Ni3RhCu2Al2 (Fmm2)

This crystal was built from Ni2CuAl (Pmm2; itself made from Al by substitution) by replacing 25% of the Ni by Rh in an ordered pattern.

PBEsol: plane-wave DFT (VASP), gave the structure
PET-OMat-S: machine-learned potential, relaxed for itself

Computing times, on virtual CPUs of a shared server
Method | k-points | One run
PBEsol (VASP) | 10×10×10 | 2.1 min on 4 CPUs
r2SCAN (VASP) | 10×10×10 | 7.4 min on 8 CPUs
PET-OMat-S | n/a | under 1 s on 1 CPU
One run is the wall time to compute the 8-atom cell from scratch, at fixed geometry with those k-points, plus any analysis of its bands, orbitals and charges, which differs between methods.

The density of states is a broadened average over interpolated bands, and can be 20% or more from the value at the Fermi level itself. The properties listed below are for a state with no moment on Ni.

The crystal is orthorhombic (Fmm2). Its primitive cell in JSON:
{"lattice_angstrom": [[-2.6238, 3.5517, 0.0], [-2.6238, -3.5517, 0.0], [2.6238, 0.0, 5.0689]], "species": ["Al", "Al", "Rh", "Ni", "Ni", "Ni", "Cu", "Cu"], "fractional": [[0.2568, 0.2568, 0.5137], [0.7514, 0.7514, 0.5027], [0.001, 0.001, 0.002], [0.5017, 0.5017, 0.0033], [0.372, 0.872, 0.744], [0.872, 0.372, 0.744], [0.1226, 0.6226, 0.2451], [0.6226, 0.1226, 0.2451]]}

At 0 K, PET-OMat-S finds no imaginary vibration in a supercell of 64 atoms. Its PBEsol energy of mixing from Ni2CuAl and Rh2CuAl in the Pmm2 structure is +21 meV/atom.

Property | PBEsol | PET-OMat-S
Formation energy (eV/atom) | −0.267 | −0.267
Volume per atom (Å³) | 11.81 | 12.18
Bulk modulus (GPa) | n/a | 166
Density of states within 0.4 eV of E_F (states/eV per atom) | 0.69 | n/a

It has no band gap in PBEsol, and the states at the Fermi level are mainly Ni d and Rh d.